Relaxed structures: LaYAl2O6

In LaYAl2O6, every Al atom was replaced by Sc, Ti or Ga. Each began in the structure of LaYAl2O6, and the atoms and the lattice relaxed within its symmetry.

LaYTi2O6 (P4/mmm), unstable to distortion according to a learned potential, relaxed in PBEsol (VASP):
{"group": "P4/mmm", "cell": {"a": 3.875, "c": 7.74}, "sites": [["La", "1d", 0.5, 0.5, 0.5], ["O", "1a", 0, 0, 0], ["O", "1b", 0, 0, 0.5], ["O", "4i", 0, 0.5, 0.2421], ["Ti", "2g", 0, 0, 0.2467], ["Y", "1c", 0.5, 0.5, 0]]}

LaYTi2O6 (P4/mmm), held on the lattice of LaYAl2O6, relaxed in PBEsol (VASP):
{"group": "P4/mmm", "cell": {"a": 3.725, "c": 7.446}, "sites": [["La", "1d", 0.5, 0.5, 0.5], ["O", "1a", 0, 0, 0], ["O", "1b", 0, 0, 0.5], ["O", "4i", 0, 0.5, 0.2407], ["Ti", "2g", 0, 0, 0.2473], ["Y", "1c", 0.5, 0.5, 0]]}
